Y6PbGeC2 (Fm-3m)

Y6PbGeC2 was derived from Y3SnC (Pm-3m) by replacing Sn by Ge, then replacing 50% of the Ge by Pb in an ordered pattern.

Structure relaxed by r2SCAN in the program VASP. Also run on that structure: the hybrid HSE06 (VASP). Relaxed separately: PBEsol (VASP).

Computing times, on virtual CPUs of a shared Intel Xeon server
Method | k-points | One run
r2SCAN (VASP) | 7×7×7 | not given
r2SCAN (GPAW) | 7×7×7 | 9 min on 8 CPUs
PBEsol (VASP) | 7×7×7 | not given
SCAN (GPAW) | 7×7×7 | 5.1 min on 4 CPUs
mBEEF (VASP) | 7×7×7 | not given
HSE06 (VASP) | 6×6×6 | not given
One run is the wall time to compute the 10-atom cell from scratch, at fixed geometry with those k-points, plus any analysis of its bands, orbitals and charges, which differs between methods. HSE06 (VASP) takes its exact exchange from every second k-point along each axis.

The formation energy's elemental references include diamond-cubic C. HSE06 tends to make a metal's bands too wide and its moments too large, so a GGA is often nearer to measurement. The density of states is a broadened average over interpolated bands, and can be 20% or more from the value at the Fermi level itself.

data_Y6PbGeC2
_symmetry_space_group_name_H-M 'Fm-3m'
_symmetry_Int_Tables_number 225
_cell_length_a 9.72
_cell_length_b 9.72
_cell_length_c 9.72
_cell_angle_alpha 90
_cell_angle_beta 90
_cell_angle_gamma 90
loop_
_atom_site_label
_atom_site_fract_x
_atom_site_fract_y
_atom_site_fract_z
C1 0.25 0.25 0.25
Y1 0 0.25 0.25
Pb1 0 0 0
Ge1 0 0 0.5

At 0 K, the machine-learned potential PET-MAD-S 1.6 finds it unstable, with imaginary vibration at the zone centre (down to 31i cm⁻¹). Its r2SCAN energy of mixing from Y3GeC and Y3PbC in the Pm-3m structure is +6 meV/atom.

Formation energy (eV/atom): r2SCAN gives −0.738, PBEsol gives −0.625
Volume per atom (Å³): r2SCAN gives 22.96, PBEsol gives 22.26
Bulk modulus (GPa): r2SCAN gives 85, PBEsol gives 86
Density of states within 0.4 eV of E_F (states/eV per atom): r2SCAN gives 0.43, HSE06 gives 0.38, PBEsol gives 0.43
Shear modulus (GPa): r2SCAN gives 66, PBEsol gives 65
Debye temperature from elasticity (K): r2SCAN gives 381, PBEsol gives 377

It has no band gap in r2SCAN, and the states at the Fermi level are mainly Y d. It has none in HSE06 either.